Computed properties of Sc3BiSeO5 (P21/m)

This crystal was modelled from Sc3BiS6 (P21/m) by replacing 16.7% of the S by Se in an ordered pattern, then replacing S by O.

VASP relaxed the cell in r2SCAN, with PBE PAW potentials (O, Sc_sv, Se, Bi_d), a 520 eV cutoff, Gaussian smearing of 0.02 eV. That geometry also served for the hybrid HSE06 (VASP).

Computing times, on virtual CPUs of a shared Intel Xeon server
Method | k-points | One run
r2SCAN (VASP) | 2×6×2 | 3.2 min on 6 CPUs
Hartree-Fock (VASP) | 1×4×1 | 7.9 min on 6 CPUs
HSE06 (VASP) | 1×4×1 | 5.6 min on 6 CPUs
One run is the wall time to compute the 20-atom cell from scratch, at fixed geometry with those k-points, plus any analysis of its bands, orbitals and charges, which differs between methods.

An atom moved by 1.1 Å as the cell relaxed, so its bonds may not be those that it was built with. The cell's proportions changed by 28% as it relaxed. Spin-orbit coupling is left out of the properties listed below, though the crystal holds Bi.

data_Sc3BiSeO5
_symmetry_space_group_name_H-M 'P21/m'
_symmetry_Int_Tables_number 11
_cell_length_a 9.12
_cell_length_b 3.541
_cell_length_c 9.967
_cell_angle_alpha 90
_cell_angle_beta 113.69
_cell_angle_gamma 90
loop_
_atom_site_label
_atom_site_fract_x
_atom_site_fract_y
_atom_site_fract_z
O1 0.1186 0.75 0.0754
O2 0.2966 0.25 0.6596
O3 0.6174 0.25 0.5254
Se1 0.0426 0.25 0.3381
O4 0.3998 0.25 0.1894
O5 0.6262 0.25 0.0797
Sc1 0.5183 0.75 0.1373
Sc2 0.7941 0.25 0.4318
Sc3 0.3643 0.25 0.3705
Bi1 0.1386 0.25 0.9484

Property | r2SCAN | HSE06
Band gap (eV) | 2.26 | 2.84
Formation energy (eV/atom) | −2.851 | n/a
Volume per atom (Å³) | 14.74 | n/a
Harmonic-mean hole mass (m_e) | 0.57 | n/a

In r2SCAN the gap is indirect; the valence edge is mainly Se p; the conduction edge is mainly Sc d and Bi p. Hartree-Fock typically makes a semiconductor's gap 5.9 eV too wide. Hartree-Fock in the program VASP disagrees on the band gap, giving 9.15 eV.

At 0 K, the machine-learned potential MACE-MPA-0 finds no imaginary vibration in a supercell of 80 atoms.